TaMoCN (P-3m1)

The starting structure is that of MoN (P6_3/mmc), with 1/2 of the N replaced by C and 1/2 of the Mo replaced by Ta in one ordered arrangement.

How was it computed?
Structure relaxed by r2SCAN in our DFT code. Relaxed separately: the hybrid HSE06 (our DFT code).

Computing times, on virtual CPUs of a shared AMD EPYC server
Method | k-points | One run
r2SCAN (our DFT code) | 16×16×4 | 67 s on 1 CPU
rSCAN (VASP) | 16×16×4 | not given
HSE06 (our DFT code) | 13×13×3 | 56 s on 6 CPUs
PBEsol+DMFT (w2dynamics) | 18×18×4 | not given
One run is the wall time to compute the 8-atom cell from scratch, at fixed geometry with those k-points, plus any analysis of its bands, orbitals and charges, which differs between methods. DMFT's k-points and times are for primitive cells, which can have fewer atoms, and one run covers its bands and all the iterations of its loop.

The formation energy's elemental references include diamond-cubic C. The resistivity is only the part that phonons cause in a perfect, ordered crystal, by the Boltzmann equation with harmonic phonons and no thermal expansion. In tests, half of 74 compounds measured 1.1 to 2 times r2SCAN's value, or 1.2 to 2.1 times PBEsol's, in part from their defects. A quarter measured more, carbides often several times as much, and a few about a third less than was computed. Spin-orbit coupling is left out, and can matter with Ta: in tests with Ta, W, Re, Ir and Pt, leaving it out put the resistivity 4 to 36% low. The mean over directions is the inverse of the mean conductivity, and is near a polycrystal's value. HSE06 tends to make a metal's bands too wide and its moments too large, so a GGA is often nearer to measurement.

What does the calculation predict?
Formation energy (eV/atom): r2SCAN gives −0.497, HSE06 gives −0.425
Volume per atom (Å³): r2SCAN gives 10.71, HSE06 gives 10.54
Resistivity from phonons at 300 K (mean over directions), in μΩ cm: r2SCAN gives 35.9
Bulk modulus (GPa): HSE06 gives 350

It has no band gap in r2SCAN, and the states at the Fermi level are mainly Mo d and Ta d. It has none in HSE06 either. GAM in the program VASP disagrees on the formation energy, giving 0.161 eV/atom. Local-orbital LDA in the program SIESTA disagrees on the formation energy, giving −0.795 eV/atom. Dynamical mean-field theory (PBEsol+DMFT in w2dynamics; U = 3.7 eV and J = 0.53 eV on Mo d; a static U of 6 eV on N p) describes the paramagnet at 600 K. Such results depend on U and J, and some true Mott insulators stay metals. The paramagnet is a Fermi liquid. It has a mass enhancement of 1.1 and no large unscreened d moment.

What is known of its stability?
At 0 K, r2SCAN finds no imaginary vibration in a supercell of 400 atoms, though the machine-learned potential PET-MAD-S 1.6 finds it unstable, with imaginary vibration in a supercell of 32 atoms (down to 133i cm⁻¹).

Where are the atoms?
The crystal is trigonal (P-3m1). Its primitive cell in extended XYZ format, in Å:
8
Lattice="2.9309 0 0 -1.4654 2.5382 0 0 0 11.5176" pbc="T T T"
C 1.465 0.846 1.497
C 0 1.692 10.021
N 0 1.692 4.378
N 1.465 0.846 7.14
Mo 0 0 2.857
Mo 0 0 8.661
Ta 0 0 0
Ta 0 0 5.759